Crystal record: AuSnBi (P-43m)

AuSnBi was built from AgSnBi (F-43m) by rearranging the Sn and Bi atoms into a pattern of space group P-43m, then replacing Ag by Au.

r2SCAN: meta-GGA DFT (our DFT code), gave the structure
PBEsol: plane-wave DFT (our DFT code), relaxed for itself
PET-OMat-S: machine-learned potential, relaxed for itself
LAK: meta-GGA DFT (VASP), relaxed for itself

Computing times, on virtual CPUs of a shared AMD EPYC server
Method | k-points | One run
r2SCAN (our DFT code) | 4×4×4 | 70 s on 1 CPU
r2SCAN (VASP) | 4×4×4 | not given
PBEsol (our DFT code) | 4×4×4 | 58 s on 1 CPU
TM (VASP) | 4×4×4 | not given
LAK (VASP) | 4×4×4 | not given
HSE06 (VASP) | 3×3×3 | not given
PET-OMat-S | n/a | under 1 s on 1 CPU
One run is the wall time to compute the 12-atom cell from scratch, at fixed geometry with those k-points, plus any analysis of its bands, orbitals and charges, which differs between methods.

The density of states is a broadened average over interpolated bands, and can be 20% or more from the value at the Fermi level itself.

data_AuSnBi
_symmetry_space_group_name_H-M 'P-43m'
_symmetry_Int_Tables_number 215
_cell_length_a 6.881
_cell_length_b 6.881
_cell_length_c 6.881
_cell_angle_alpha 90
_cell_angle_beta 90
_cell_angle_gamma 90
loop_
_atom_site_label
_atom_site_fract_x
_atom_site_fract_y
_atom_site_fract_z
Au1 0.2669 0.2669 0.2669
Sn1 0 0.5 0.5
Bi1 0 0 0
Bi2 0 0 0.5
Sn2 0.5 0.5 0.5

Property | r2SCAN | PBEsol | PET-OMat-S | LAK
Formation energy (eV/atom) | 0.013 | −0.086 | −0.091 | 0.117
Volume per atom (Å³) | 27.15 | 26.46 | 27.73 | 29.66
Bulk modulus (GPa) | n/a | 75 | 66 | n/a
Density of states within 0.4 eV of E_F (states/eV per atom) | 0.48 | 0.50 | n/a | 0.53
Highest phonon at Γ (cm⁻¹) | n/a | 144 | 132 | n/a

It has no band gap in r2SCAN. With 6×6×6 k-points in place of 4×4×4, r2SCAN gives a density of states within 0.4 eV of E_F of 0.43 states/eV per atom.

At 0 K, PBEsol finds no imaginary vibration at the zone centre.